Relaxed structures: Fe2AlGe

In Fe2AlGe, one Fe atom in 16 was replaced by Zn or Ru. All runs used one cell of 32 atoms, in which the atoms and the lattice relaxed.

Fe2AlGe (P4/mmm), spin-polarized, relaxed in r2SCAN:
{"group": "P4/mmm", "cell": {"a": 3.991, "c": 2.855}, "sites": [["Al", "1a", 0, 0, 0], ["Fe", "2e", 0, 0.5, 0.5], ["Ge", "1c", 0.5, 0.5, 0]]}

Fe2AlGe (P4/mmm), spin-polarized, relaxed in r2SCAN+rVV10:
{"group": "P4/mmm", "cell": {"a": 3.982, "c": 2.848}, "sites": [["Al", "1a", 0, 0, 0], ["Fe", "2e", 0, 0.5, 0.5], ["Ge", "1c", 0.5, 0.5, 0]]}

Fe2AlGe (P4/mmm), spin-polarized, relaxed in HSE06 (doubtful):
{"group": "P4/mmm", "cell": {"a": 3.985, "c": 2.844}, "sites": [["Al", "1a", 0, 0, 0], ["Fe", "2e", 0, 0.5, 0.5], ["Ge", "1c", 0.5, 0.5, 0]]}

Zn substituting for Fe in Fe2AlGe (P4/mmm), 1 in 16, spin-polarized, relaxed in r2SCAN (doubtful):
{"group": "Immm", "cell": {"a": 8.097, "b": 8.138, "c": 11.636}, "sites": [["Al", "8m", 0.2417, 0.5, 0.3704], ["Al", "8m", 0.2496, 0, 0.375], ["Fe", "2b", 0, 0.5, 0.5], ["Fe", "2c", 0, 0, 0.5], ["Fe", "2d", 0, 0.5, 0], ["Fe", "4i", 0, 0, 0.2478], ["Fe", "4j", 0, 0.5, 0.251], ["Fe", "8k", 0.25, 0.25, 0.25], ["Fe", "8n", 0.2442, 0.2464, 0], ["Ge", "8l", 0, 0.2498, 0.3761], ["Ge", "8l", 0, 0.2619, 0.131], ["Zn", "2a", 0, 0, 0]]}

Zn substituting for Fe in Fe2AlGe (P4/mmm), 1 in 16, spin-polarized, relaxed in PBEsol:
{"group": "Immm", "cell": {"a": 7.993, "b": 8.04, "c": 11.458}, "sites": [["Al", "8m", 0.242, 0.5, 0.3704], ["Al", "8m", 0.2486, 0, 0.3754], ["Fe", "2b", 0, 0.5, 0.5], ["Fe", "2c", 0, 0, 0.5], ["Fe", "2d", 0, 0.5, 0], ["Fe", "4i", 0, 0, 0.2479], ["Fe", "4j", 0, 0.5, 0.251], ["Fe", "8k", 0.25, 0.25, 0.25], ["Fe", "8n", 0.2444, 0.2467, 0], ["Ge", "8l", 0, 0.2492, 0.3763], ["Ge", "8l", 0, 0.2618, 0.1308], ["Zn", "2a", 0, 0, 0]]}

Ru substituting for Fe in Fe2AlGe (P4/mmm), 1 in 16, spin-polarized, relaxed in r2SCAN (doubtful):
{"group": "Immm", "cell": {"a": 8.104, "b": 8.114, "c": 11.599}, "sites": [["Al", "8m", 0.2474, 0, 0.1263], ["Al", "8m", 0.2499, 0, 0.3748], ["Fe", "2a", 0, 0, 0], ["Fe", "2c", 0, 0, 0.5], ["Fe", "2d", 0, 0.5, 0], ["Fe", "4i", 0, 0, 0.25], ["Fe", "4j", 0, 0.5, 0.2491], ["Fe", "8k", 0.25, 0.25, 0.25], ["Fe", "8n", 0.2484, 0.2513, 0], ["Ge", "8l", 0, 0.2458, 0.3731], ["Ge", "8l", 0, 0.2498, 0.1251], ["Ru", "2b", 0, 0.5, 0.5]]}

Ru substituting for Fe in Fe2AlGe (P4/mmm), 1 in 16, spin-polarized, relaxed in PBEsol:
{"group": "Immm", "cell": {"a": 8.002, "b": 8.019, "c": 11.437}, "sites": [["Al", "8m", 0.2462, 0, 0.1269], ["Al", "8m", 0.2494, 0.5, 0.1249], ["Fe", "2a", 0, 0, 0], ["Fe", "2c", 0, 0, 0.5], ["Fe", "2d", 0, 0.5, 0], ["Fe", "4i", 0, 0, 0.25], ["Fe", "4j", 0, 0.5, 0.2493], ["Fe", "8k", 0.25, 0.25, 0.25], ["Fe", "8n", 0.2486, 0.2512, 0], ["Ge", "8l", 0, 0.2448, 0.3727], ["Ge", "8l", 0, 0.2507, 0.1247], ["Ru", "2b", 0, 0.5, 0.5]]}
